Crystal record: Mn2FePd9 (P4/mmm)

Mn2FePd9 was derived from Mn2FeNi9 (P4/mmm; itself made from MnNi3 by substitution) by replacing Ni by Pd.

How was it computed?
Structure relaxed by PBE in the program Quantum ESPRESSO. Also run on that structure: r2SCAN+rVV10 (VASP) and all-electron LDA (FLEUR). Relaxed separately: the machine-learned potential SevenNet-0.

Computing times, on virtual CPUs of a shared server
Method | k-points | One run
PBE (Quantum ESPRESSO) | 9×9×3 | 4.1 min on 16 CPUs
r2SCAN+rVV10 (VASP) | 9×9×3 | not given
SevenNet-0 | n/a | under 1 s on 1 CPU
One run is the wall time to compute the 12-atom cell from scratch, at fixed geometry with those k-points, plus any analysis of its bands, orbitals and charges, which differs between methods.

The density of states is a broadened average over interpolated bands, and can be 20% or more from the value at the Fermi level itself. The orbitals' densities at the program's own Fermi level add up to more than the PBE density of states. Two such values in three are over 10% too low, and some by half. The formation energy's elemental references include antiferromagnetic fcc Mn. The spins were started parallel, and another order may lie lower.

Where are the atoms?
The crystal is tetragonal (P4/mmm). Its primitive cell in fractional coordinates:
a, b, c = 3.91, 3.91, 11.737 Å; α, β, γ = 90°, 90°, 90°
Mn 0 0 0.8332
Mn 0 0 0.1668
Fe 0 0 0.5
Pd 0 0.5 0.6633
Pd 0.5 0 0.6633
Pd 0.5 0.5 0.8317
Pd 0 0.5 0.3367
Pd 0.5 0 0.3367
Pd 0.5 0.5 0.5
Pd 0 0.5 0
Pd 0.5 0 0
Pd 0.5 0.5 0.1683

What is known of its stability?
At 0 K, SevenNet-0 finds it unstable, with imaginary vibration at the zone centre (down to 38i cm⁻¹).

What does the calculation predict?
Property | Method and value
Formation energy (eV/atom) | PBE gives −0.201, SevenNet-0 gives −0.163
Spin moment per atom (μB) | PBE gives 1.13, r2SCAN+rVV10 gives 1.22, LDA gives 1.08
Volume per atom (Å³) | PBE gives 14.95, SevenNet-0 gives 15.09
Bulk modulus (GPa) | SevenNet-0 gives 106
Density of states within 0.4 eV of E_F (states/eV per atom) | PBE gives 0.81, r2SCAN+rVV10 gives 0.67, LDA gives 0.92

It has no band gap in PBE, and the states at the Fermi level are mainly Pd d.